Relaxed structures: BaZnCl4

Films of BaZnCl4 with (001) faces were cut to different thicknesses. Each has the bulk's composition, and bare surfaces. The in-plane lattice was held at the bulk's, and all atoms relaxed.

BaZnCl4 (Pbcn), relaxed in HSE06:
{"group": "Pbcn", "cell": {"a": 6.541, "b": 15.452, "c": 6.925}, "sites": [["Ba", "4c", 0, 0.1286, 0.75], ["Cl", "8d", 0.1534, 0.2993, 0.532], ["Cl", "8d", 0.2466, 0.0374, 0.4088], ["Zn", "4c", 0, 0.3904, 0.75]]}

BaZnCl4 (Pbcn), relaxed in PBEsol:
{"group": "Pbcn", "cell": {"a": 6.429, "b": 15.167, "c": 6.806}, "sites": [["Ba", "4c", 0, 0.1286, 0.75], ["Cl", "8d", 0.154, 0.2984, 0.5296], ["Cl", "8d", 0.2469, 0.0361, 0.4111], ["Zn", "4c", 0, 0.3903, 0.75]]}

BaZnCl4 (Pbcn), relaxed in r2SCAN+D4:
{"group": "Pbcn", "cell": {"a": 6.495, "b": 15.331, "c": 6.814}, "sites": [["Ba", "4c", 0, 0.1287, 0.75], ["Cl", "8d", 0.1474, 0.2991, 0.5241], ["Cl", "8d", 0.2467, 0.0371, 0.4079], ["Zn", "4c", 0, 0.3898, 0.75]]}

The (001) surface of BaZnCl4 (Pbcn), 3.4 Å film, relaxed in HSE06:
12
Lattice="6.5423 0 0 0 15.4512 0 0 0 15.994" pbc="T T F"
Cl 0.932 4.41 6.543
Cl 2.339 12.136 6.543
Cl 5.076 7.445 7.022
Cl 4.737 15.17 7.022
Ba 0 1.923 7.997
Zn 0 5.943 7.997
Ba 3.271 9.648 7.997
Zn 3.271 13.668 7.997
Cl 1.466 7.445 8.972
Cl 1.805 15.17 8.972
Cl 5.61 4.41 9.451
Cl 4.203 12.136 9.451

The (001) surface of BaZnCl4 (Pbcn), 3.4 Å film, relaxed in PBEsol:
12
Lattice="6.4298 0 0 0 15.1658 0 0 0 15.994" pbc="T T F"
Cl 0.943 4.332 6.552
Cl 2.272 11.915 6.552
Cl 4.989 7.304 7.007
Cl 4.655 14.887 7.007
Ba 0 1.89 7.997
Zn 0 5.828 7.997
Ba 3.215 9.473 7.997
Zn 3.215 13.411 7.997
Cl 1.441 7.304 8.987
Cl 1.774 14.887 8.987
Cl 5.487 4.332 9.442
Cl 4.158 11.915 9.442

The (001) surface of BaZnCl4 (Pbcn), 3.4 Å film, relaxed in r2SCAN:
12
Lattice="6.5119 0 0 0 15.3889 0 0 0 15.994" pbc="T T F"
Cl 0.962 4.413 6.554
Cl 2.294 12.107 6.554
Cl 5.053 7.394 7.01
Cl 4.715 15.088 7.01
Ba 0 1.917 7.997
Zn 0 5.917 7.997
Ba 3.256 9.611 7.997
Zn 3.256 13.611 7.997
Cl 1.459 7.394 8.984
Cl 1.797 15.088 8.984
Cl 5.55 4.413 9.44
Cl 4.218 12.107 9.44

The (001) surface of BaZnCl4 (Pbcn), 3.4 Å film, relaxed in r2SCAN+D4:
12
Lattice="6.4997 0 0 0 15.3354 0 0 0 15.994" pbc="T T F"
Cl 1 4.396 6.578
Cl 2.25 12.064 6.578
Cl 5.051 7.371 6.991
Cl 4.698 15.039 6.991
Ba 0 1.905 7.997
Zn 0 5.897 7.997
Ba 3.25 9.573 7.997
Zn 3.25 13.565 7.997
Cl 1.448 7.371 9.003
Cl 1.802 15.039 9.003
Cl 5.5 4.396 9.416
Cl 4.25 12.064 9.416

The (001) surface of BaZnCl4 (Pbcn), 6.8 Å film, relaxed in HSE06:
24
Lattice="6.5423 0 0 0 15.4512 0 0 0 19.3979" pbc="T T F"
Cl 0.22 4.316 6.381
Cl 3.051 12.042 6.381
Cl 4.308 0.181 7.047
Cl 5.505 7.907 7.047
Zn 0.069 6.094 7.753
Zn 3.203 13.82 7.753
Cl 2.185 6.881 8.348
Cl 1.086 14.607 8.348
Ba 6.309 2.07 8.364
Ba 3.505 9.795 8.364
Cl 2.624 2.718 9.663
Cl 5.895 5.007 9.735
Cl 0.647 10.444 9.663
Cl 3.918 12.733 9.735
Cl 5.456 0.844 11.049
Ba 3.037 5.656 11.034
Cl 4.357 8.57 11.049
Ba 0.234 13.382 11.034
Zn 3.34 1.632 11.644
Zn 6.474 9.357 11.644
Cl 1.037 7.544 12.351
Cl 2.234 15.27 12.351
Cl 3.491 3.409 13.017
Cl 6.322 11.135 13.017

The (001) surface of BaZnCl4 (Pbcn), 6.8 Å film, relaxed in PBEsol:
24
Lattice="6.4298 0 0 0 15.1658 0 0 0 19.3979" pbc="T T F"
Cl 0.222 4.243 6.427
Cl 2.993 11.826 6.427
Cl 4.222 0.188 7.093
Cl 5.423 7.771 7.093
Zn 0.095 5.987 7.81
Zn 3.12 13.57 7.81
Cl 2.204 6.767 8.33
Cl 1.011 14.35 8.33
Ba 6.168 2.054 8.411
Ba 3.477 9.637 8.411
Cl 2.649 2.65 9.6
Cl 0.566 10.233 9.6
Cl 5.864 4.933 9.797
Cl 3.781 12.516 9.797
Ba 2.953 5.529 10.987
Ba 0.262 13.112 10.987
Cl 5.419 0.816 11.068
Cl 4.226 8.399 11.068
Zn 3.31 1.596 11.588
Zn 6.335 9.179 11.588
Cl 1.007 7.395 12.305
Cl 2.208 14.978 12.305
Cl 3.437 3.34 12.971
Cl 6.208 10.923 12.971

The (001) surface of BaZnCl4 (Pbcn), 6.8 Å film, relaxed in r2SCAN:
24
Lattice="6.5119 0 0 0 15.3889 0 0 0 19.3979" pbc="T T F"
Cl 0.227 4.332 6.398
Cl 3.029 12.026 6.398
Cl 4.26 0.177 7.083
Cl 5.508 7.872 7.083
Zn 0.103 6.076 7.796
Zn 3.153 13.771 7.796
Cl 2.221 6.853 8.33
Cl 1.035 14.548 8.33
Ba 6.256 2.08 8.374
Ba 3.512 9.775 8.374
Cl 2.676 2.686 9.612
Cl 0.58 10.381 9.612
Cl 5.932 5.008 9.786
Cl 3.835 12.703 9.786
Ba 3 5.614 11.024
Ba 0.256 13.309 11.024
Cl 5.477 0.841 11.068
Cl 4.291 8.535 11.068
Zn 3.359 1.618 11.602
Zn 6.409 9.313 11.602
Cl 1.004 7.517 12.314
Cl 2.252 15.212 12.314
Cl 3.483 3.363 13
Cl 6.285 11.057 13

The (001) surface of BaZnCl4 (Pbcn), 6.8 Å film, relaxed in r2SCAN+D4:
24
Lattice="6.4997 0 0 0 15.3354 0 0 0 19.3979" pbc="T T F"
Cl 0.238 4.322 6.402
Cl 3.012 11.989 6.402
Cl 4.235 0.191 7.095
Cl 5.515 7.858 7.095
Zn 0.113 6.059 7.807
Zn 3.137 13.727 7.807
Cl 2.236 6.825 8.329
Cl 1.014 14.493 8.329
Ba 6.246 2.077 8.373
Ba 3.503 9.745 8.373
Cl 2.68 2.675 9.604
Cl 0.57 10.343 9.604
Cl 5.93 4.993 9.794
Cl 3.819 12.661 9.794
Ba 2.996 5.59 11.024
Ba 0.253 13.258 11.024
Cl 5.486 0.842 11.069
Cl 4.263 8.51 11.069
Zn 3.363 1.608 11.591
Zn 6.386 9.276 11.591
Cl 0.985 7.477 12.303
Cl 2.265 15.145 12.303
Cl 3.488 3.346 12.996
Cl 6.262 11.014 12.996

The (001) surface of BaZnCl4 (Pbcn), 10.2 Å film, relaxed in HSE06:
36
Lattice="6.5423 0 0 0 15.4512 0 0 0 22.8017" pbc="T T F"
Cl 0.585 4.317 6.346
Cl 2.686 12.042 6.346
Cl 4.375 0.016 6.823
Cl 5.439 7.741 6.823
Zn 0.021 6.013 7.742
Zn 3.25 13.738 7.742
Ba 6.417 1.947 8.111
Ba 3.396 9.673 8.111
Cl 1.902 6.954 8.771
Cl 1.369 14.68 8.771
Cl 5.542 4.735 9.422
Cl 4.271 12.461 9.422
Cl 2.34 3.048 9.815
Cl 0.931 10.774 9.815
Cl 4.949 0.52 10.45
Cl 4.864 8.246 10.45
Zn 3.271 1.692 11.401
Ba 3.271 5.684 11.401
Zn 0 9.418 11.401
Ba 0 13.41 11.401
Cl 1.593 0.52 12.352
Cl 1.678 8.246 12.352
Cl 4.202 3.048 12.987
Cl 5.611 10.774 12.987
Cl 1 4.735 13.379
Cl 2.271 12.461 13.379
Cl 4.64 6.954 14.031
Cl 5.173 14.68 14.031
Ba 0.125 1.947 14.691
Ba 3.146 9.673 14.691
Zn 6.522 6.013 15.06
Zn 3.292 13.738 15.06
Cl 2.167 0.016 15.979
Cl 1.104 7.741 15.979
Cl 5.957 4.317 16.456
Cl 3.856 12.042 16.456

The (001) surface of BaZnCl4 (Pbcn), 10.2 Å film, relaxed in PBEsol:
36
Lattice="6.4298 0 0 0 15.1658 0 0 0 22.8017" pbc="T T F"
Cl 0.647 4.25 6.416
Cl 2.568 11.833 6.416
Cl 5.313 7.568 6.864
Cl 4.332 15.151 6.864
Zn 0.02 5.895 7.812
Zn 3.195 13.478 7.812
Ba 6.309 1.914 8.145
Ba 3.336 9.497 8.145
Cl 1.847 6.861 8.858
Cl 1.368 14.444 8.858
Cl 5.44 4.622 9.463
Cl 4.205 12.205 9.463
Cl 2.285 3.012 9.828
Cl 0.93 10.595 9.828
Cl 4.85 0.493 10.431
Cl 4.794 8.076 10.431
Zn 3.215 1.674 11.401
Ba 3.215 5.585 11.401
Zn 0 9.257 11.401
Ba 0 13.168 11.401
Cl 1.579 0.493 12.37
Cl 1.635 8.076 12.37
Cl 4.144 3.012 12.974
Cl 5.5 10.595 12.974
Cl 0.99 4.622 13.339
Cl 2.225 12.205 13.339
Cl 4.583 6.861 13.944
Cl 5.062 14.444 13.944
Ba 0.121 1.914 14.657
Ba 3.094 9.497 14.657
Zn 6.41 5.895 14.989
Zn 3.235 13.478 14.989
Cl 1.117 7.568 15.937
Cl 2.098 15.151 15.937
Cl 5.783 4.25 16.386
Cl 3.862 11.833 16.386

The (001) surface of BaZnCl4 (Pbcn), 10.2 Å film, relaxed in r2SCAN:
36
Lattice="6.5119 0 0 0 15.3889 0 0 0 22.8017" pbc="T T F"
Cl 0.632 4.327 6.373
Cl 2.624 12.022 6.373
Cl 5.413 7.679 6.849
Cl 4.355 15.373 6.849
Zn 0.036 5.983 7.786
Zn 3.22 13.678 7.786
Ba 6.383 1.943 8.113
Ba 3.385 9.638 8.113
Cl 1.894 6.939 8.808
Cl 1.362 14.634 8.808
Cl 5.545 4.713 9.463
Cl 4.223 12.408 9.463
Cl 2.342 3.031 9.803
Cl 0.914 10.725 9.803
Cl 4.916 0.516 10.45
Cl 4.852 8.21 10.45
Zn 3.256 1.691 11.401
Ba 3.256 5.66 11.401
Zn 0 9.386 11.401
Ba 0 13.354 11.401
Cl 1.596 0.516 12.352
Cl 1.66 8.21 12.352
Cl 4.17 3.031 12.999
Cl 5.598 10.725 12.999
Cl 0.967 4.713 13.339
Cl 2.289 12.408 13.339
Cl 4.618 6.939 13.994
Cl 5.15 14.634 13.994
Ba 0.129 1.943 14.689
Ba 3.127 9.638 14.689
Zn 6.476 5.983 15.016
Zn 3.292 13.678 15.016
Cl 1.099 7.679 15.953
Cl 2.157 15.373 15.953
Cl 5.88 4.327 16.428
Cl 3.888 12.022 16.428

The (001) surface of BaZnCl4 (Pbcn), 10.2 Å film, relaxed in r2SCAN+D4:
36
Lattice="6.4997 0 0 0 15.3354 0 0 0 22.8017" pbc="T T F"
Cl 0.645 4.317 6.396
Cl 2.605 11.984 6.396
Cl 5.41 7.654 6.871
Cl 4.34 15.322 6.871
Zn 0.042 5.963 7.815
Zn 3.207 13.63 7.815
Ba 6.369 1.938 8.125
Ba 3.38 9.606 8.125
Cl 1.898 6.92 8.828
Cl 1.352 14.587 8.828
Cl 5.556 4.693 9.499
Cl 4.193 12.361 9.499
Cl 2.352 3.019 9.789
Cl 0.898 10.686 9.789
Cl 4.913 0.511 10.459
Cl 4.836 8.179 10.459
Zn 3.25 1.684 11.401
Ba 3.25 5.632 11.401
Zn 0 9.352 11.401
Ba 0 13.3 11.401
Cl 1.586 0.511 12.342
Cl 1.663 8.179 12.342
Cl 4.148 3.019 13.012
Cl 5.602 10.686 13.012
Cl 0.943 4.693 13.303
Cl 2.307 12.361 13.303
Cl 4.602 6.92 13.974
Cl 5.148 14.587 13.974
Ba 0.13 1.938 14.677
Ba 3.119 9.606 14.677
Zn 6.457 5.963 14.987
Zn 3.292 13.63 14.987
Cl 1.09 7.654 15.931
Cl 2.16 15.322 15.931
Cl 5.855 4.317 16.406
Cl 3.894 11.984 16.406
